Crystal record: Co2VO3F3 (Pmn21)

The starting structure is that of VOF (Pmn21), with the V on one of its sites replaced by Co.

Method
VASP relaxed the atoms and the lattice in PBE+U, with PBE PAW potentials (O, F, V_pv, Co), a 520 eV cutoff, Gaussian smearing of 0.05 eV, U = 3.25 eV on V d, U = 3.32 eV on Co d and 3×5×5 k-points along the computed cell's own vectors. r2SCAN was run once at that geometry, with no U, from the same starting spins. The spins are collinear and spin–orbit coupling is left out, so no moment has an orbital part. An atom's moment is the part within a sphere round it, so the atoms' moments needn't add up to the cell's. In a test, such moments on V to Ni lay typically 0.2 to 0.4 μB from measured ordered moments. In a test, a search of spin orders like the one below ended with antiparallel spins for three in four known antiferromagnets, and with parallel ones for seven in eight ferromagnets.

Computing times, on virtual CPUs of a shared server
Method | k-points | Work | Runs | Total CPU time
PBE+U (VASP) | 3×5×5 | 1 cell of 18 atoms, relaxed | 15 | 11 h
r2SCAN (VASP) | 3×5×5 | 1 cell of 18 atoms, fixed geometry | 1 | 88 min
A total includes any relaxation, mostly from another method's geometry, and further runs for band edges, spin states, other properties or references, whose cells and meshes can differ.

The PBE+U formation energy is against the pure elements, each relaxed by the same method but with no U on V or Co. It includes the fitted corrections of Wang et al. (2021) that the Materials Project uses: −0.687 eV for each O, −0.462 eV for each F, −1.700 eV for each V and −1.638 eV for each Co. In a test on known compounds, such values lay typically 0.05 eV per atom from measured enthalpies, and over 0.18 in one case of ten. It doesn't show whether the crystal is stable against other compounds.

Structure
The crystal is orthorhombic, Pmn21 (No. 31), with a = 9.135 Å, b = 4.711 Å, c = 4.736 Å. These and the sites are of the conventional cell, and the computed one has 18 atoms.

Element | Site | Position | Spin moment in PBE+U (μB) | Spin moment in r2SCAN (μB)
O | 4b | 0.1531, 0.5685, 0.1862 | 0.03 | 0.06
O | 2a | 0, 0.0481, 0.2890 | 0.02 | 0.05
F | 2a | 0, 0.4721, 0.7061 | 0.05 | 0.06
F | 4b | 0.3458, 0.0512, 0.2967 | 0.05 | 0.06
V | 2a | 0, 0.7556, 0.0659 | 0.23 | 0.19
Co | 4b | 0.1661, 0.2635, 0.4867 | 2.74 | 2.70

Results
Net spin moment of the 18-atom cell: PBE+U gives 12.00 μB, r2SCAN gives 12.00 μB
Formation energy: PBE+U gives −2.225 eV/atom
Volume: PBE+U gives 11.32 Å³ per atom

In PBE+U the state given has parallel spins, and a gap at the computed k-points. Its spins started with sizes of 3 μB on V and 4 μB on Co. The crystal was first relaxed from a start with parallel spins, and two other patterns of signs were then tried at that geometry. The first state is the one given. The nearest other had antiparallel spins that cancel, and lay within 1 meV per atom of Co of it, above or below. So small a difference leaves the true order open. The same was done from low starting moments on Co, which ended 213 meV per atom higher, with up to 1.0 μB on Co. The relaxation kept the symmetry of the atoms and their starting spins. Any distortions of under 0.02 Å were then averaged out.